Relaxed structures: Sr2Pt3Sn

In Sr2Pt3Sn, one Sr atom in 8 was replaced by K or Ba. All runs used one cell of 24 atoms, in which the atoms and the lattice relaxed.

Sr2Pt3Sn (R-3m), relaxed in OFR2 (VASP):
{"group": "R-3m", "cell": {"a": 5.748, "c": 13.223}, "sites": [["Pt", "9d", 0, 0.5, 0.5], ["Sn", "3a", 0, 0, 0], ["Sr", "6c", 0, 0, 0.3773]]}

Sr2Pt3Sn (R-3m), relaxed in HSE03 (our DFT code):
{"group": "R-3m", "cell": {"a": 5.816, "c": 13.187}, "sites": [["Pt", "9d", 0, 0.5, 0.5], ["Sn", "3a", 0, 0, 0], ["Sr", "6c", 0, 0, 0.3764]]}

Sr2Pt3Sn (R-3m), relaxed in vdW-DF-C09 (SIESTA):
{"group": "R-3m", "cell": {"a": 5.731, "c": 13.337}, "sites": [["Pt", "9d", 0, 0.5, 0.5], ["Sn", "3a", 0, 0, 0], ["Sr", "6c", 0, 0, 0.3779]]}

K substituting for Sr in Sr2Pt3Sn (R-3m), 1 in 8, relaxed in r2SCAN (our DFT code):
{"group": "R3m", "cell": {"a": 11.613, "c": 13.194}, "sites": [["K", "3a", 0, 0, 0.6243], ["Pt", "9b", 0.0822, 0.1643, 0.1682], ["Pt", "9b", 0.168, 0.084, 0.8369], ["Pt", "18c", 0.0792, 0.4106, 0.1641], ["Sn", "3a", 0, 0, 0.0007], ["Sn", "9b", 0.0005, 0.5002, 0.9995], ["Sr", "3a", 0, 0, 0.3888], ["Sr", "9b", 0.006, 0.503, 0.3736], ["Sr", "9b", 0.167, 0.3341, 0.9558]]}

K substituting for Sr in Sr2Pt3Sn (R-3m), 1 in 8, relaxed in PBEsol (our DFT code):
{"group": "R3m", "cell": {"a": 11.461, "c": 13.184}, "sites": [["K", "3a", 0, 0, 0.6239], ["Pt", "9b", 0.0824, 0.1649, 0.1678], ["Pt", "9b", 0.1677, 0.0838, 0.8367], ["Pt", "18c", 0.0796, 0.4116, 0.1642], ["Sn", "3a", 0, 0, 0.0009], ["Sn", "9b", 0.1667, 0.3335, 0.3325], ["Sr", "3a", 0, 0, 0.3887], ["Sr", "9b", 0.0053, 0.5027, 0.3749], ["Sr", "9b", 0.1671, 0.3342, 0.9552]]}

K substituting for Sr in Sr2Pt3Sn (R-3m), 1 in 8, relaxed in OFR2 (VASP):
{"group": "R3m", "cell": {"a": 11.51, "c": 13.182}, "sites": [["K", "3a", 0, 0, 0.624], ["Pt", "9b", 0.0823, 0.1646, 0.168], ["Pt", "9b", 0.1678, 0.0839, 0.8367], ["Pt", "18c", 0.0795, 0.4111, 0.1642], ["Sn", "3a", 0, 0, 0.0008], ["Sn", "9b", 0.0002, 0.5001, 0.9994], ["Sr", "3a", 0, 0, 0.3886], ["Sr", "9b", 0.0059, 0.5029, 0.3742], ["Sr", "9b", 0.1671, 0.3341, 0.9555]]}

K substituting for Sr in Sr2Pt3Sn (R-3m), 1 in 8, relaxed in HSE06 (our DFT code):
{"group": "R3m", "cell": {"a": 11.653, "c": 13.111}, "sites": [["K", "3a", 0, 0, 0.6253], ["Pt", "9b", 0.0821, 0.1643, 0.1682], ["Pt", "9b", 0.1682, 0.0841, 0.8369], ["Pt", "18c", 0.0792, 0.4105, 0.1641], ["Sn", "3a", 0, 0, 0.0006], ["Sn", "9b", 0.0008, 0.5004, 0.9995], ["Sr", "3a", 0, 0, 0.3882], ["Sr", "9b", 0.0058, 0.5029, 0.3728], ["Sr", "9b", 0.167, 0.3341, 0.9563]]}

K substituting for Sr in Sr2Pt3Sn (R-3m), 1 in 8, relaxed in HSE03 (our DFT code):
{"group": "R3m", "cell": {"a": 11.655, "c": 13.134}, "sites": [["K", "3a", 0, 0, 0.6252], ["Pt", "9b", 0.0821, 0.1643, 0.1682], ["Pt", "9b", 0.1682, 0.0841, 0.8369], ["Pt", "18c", 0.0792, 0.4105, 0.1641], ["Sn", "3a", 0, 0, 0.0006], ["Sn", "9b", 0.0007, 0.5004, 0.9995], ["Sr", "3a", 0, 0, 0.3881], ["Sr", "9b", 0.0058, 0.5029, 0.3729], ["Sr", "9b", 0.167, 0.3341, 0.9563]]}

K substituting for Sr in Sr2Pt3Sn (R-3m), 1 in 8, relaxed in vdW-DF-C09 (SIESTA):
{"group": "R3m", "cell": {"a": 11.469, "c": 13.314}, "sites": [["K", "3a", 0, 0, 0.6236], ["Pt", "9b", 0.0825, 0.165, 0.1678], ["Pt", "9b", 0.1675, 0.0838, 0.8366], ["Pt", "18c", 0.0797, 0.4115, 0.1642], ["Sn", "3a", 0, 0, 0.001], ["Sn", "9b", 0.1669, 0.3338, 0.3327], ["Sr", "3a", 0, 0, 0.3885], ["Sr", "9b", 0.0052, 0.5026, 0.3751], ["Sr", "9b", 0.1671, 0.3343, 0.955]]}

Ba substituting for Sr in Sr2Pt3Sn (R-3m), 1 in 8, relaxed in r2SCAN (our DFT code):
{"group": "R3m", "cell": {"a": 11.634, "c": 13.285}, "sites": [["Ba", "3a", 0, 0, 0.6206], ["Pt", "9b", 0.0828, 0.1657, 0.1669], ["Pt", "9b", 0.1682, 0.0841, 0.8357], ["Pt", "18c", 0.0807, 0.4125, 0.1658], ["Sn", "3a", 0, 0, 0.9999], ["Sn", "9b", 0.0034, 0.5017, 0.0011], ["Sr", "3a", 0, 0, 0.376], ["Sr", "9b", 0.0003, 0.5001, 0.6228], ["Sr", "9b", 0.1667, 0.3334, 0.7098]]}

Ba substituting for Sr in Sr2Pt3Sn (R-3m), 1 in 8, relaxed in PBEsol (our DFT code):
{"group": "R3m", "cell": {"a": 11.48, "c": 13.254}, "sites": [["Ba", "3a", 0, 0, 0.62], ["Pt", "9b", 0.0829, 0.1658, 0.1669], ["Pt", "9b", 0.1678, 0.0839, 0.8352], ["Pt", "18c", 0.0811, 0.4133, 0.1659], ["Sn", "3a", 0, 0, 0], ["Sn", "9b", 0.0029, 0.5015, 0.0007], ["Sr", "3a", 0, 0, 0.3772], ["Sr", "9b", 0.0002, 0.5001, 0.3775], ["Sr", "9b", 0.0002, 0.5001, 0.6221]]}

Ba substituting for Sr in Sr2Pt3Sn (R-3m), 1 in 8, relaxed in OFR2 (VASP):
{"group": "R3m", "cell": {"a": 11.53, "c": 13.256}, "sites": [["Ba", "3a", 0, 0, 0.6203], ["Pt", "9b", 0.0829, 0.1658, 0.1669], ["Pt", "9b", 0.1679, 0.084, 0.8353], ["Pt", "18c", 0.081, 0.413, 0.1659], ["Sn", "3a", 0, 0, 0], ["Sn", "9b", 0.003, 0.5015, 0.0009], ["Sr", "3a", 0, 0, 0.3767], ["Sr", "9b", 0.0002, 0.5001, 0.3769], ["Sr", "9b", 0.0002, 0.5001, 0.6225]]}

Ba substituting for Sr in Sr2Pt3Sn (R-3m), 1 in 8, relaxed in HSE06 (our DFT code):
{"group": "R3m", "cell": {"a": 11.66, "c": 13.215}, "sites": [["Ba", "3a", 0, 0, 0.6209], ["Pt", "9b", 0.0829, 0.1658, 0.1668], ["Pt", "9b", 0.168, 0.084, 0.8355], ["Pt", "18c", 0.0811, 0.4129, 0.1659], ["Sn", "3a", 0, 0, 0.9998], ["Sn", "9b", 0.0031, 0.5015, 0.0013], ["Sr", "3a", 0, 0, 0.3751], ["Sr", "9b", 0.0002, 0.5001, 0.6233], ["Sr", "9b", 0.1668, 0.3336, 0.7093]]}

Ba substituting for Sr in Sr2Pt3Sn (R-3m), 1 in 8, relaxed in HSE03 (our DFT code):
{"group": "R3m", "cell": {"a": 11.662, "c": 13.236}, "sites": [["Ba", "3a", 0, 0, 0.6209], ["Pt", "9b", 0.0829, 0.1658, 0.1668], ["Pt", "9b", 0.168, 0.084, 0.8355], ["Pt", "18c", 0.0811, 0.413, 0.1659], ["Sn", "3a", 0, 0, 0.9999], ["Sn", "9b", 0.0031, 0.5015, 0.0012], ["Sr", "3a", 0, 0, 0.3751], ["Sr", "9b", 0.0002, 0.5001, 0.6233], ["Sr", "9b", 0.1668, 0.3336, 0.7093]]}

Ba substituting for Sr in Sr2Pt3Sn (R-3m), 1 in 8, relaxed in vdW-DF-C09 (SIESTA):
{"group": "R3m", "cell": {"a": 11.495, "c": 13.379}, "sites": [["Ba", "3a", 0, 0, 0.6201], ["Pt", "9b", 0.0829, 0.1659, 0.1668], ["Pt", "9b", 0.168, 0.084, 0.8354], ["Pt", "18c", 0.0811, 0.413, 0.1659], ["Sn", "3a", 0, 0, 0.0001], ["Sn", "9b", 0.0032, 0.5016, 0.0009], ["Sr", "3a", 0, 0, 0.377], ["Sr", "9b", 0.0002, 0.5001, 0.6219], ["Sr", "9b", 0.1667, 0.3334, 0.7109]]}
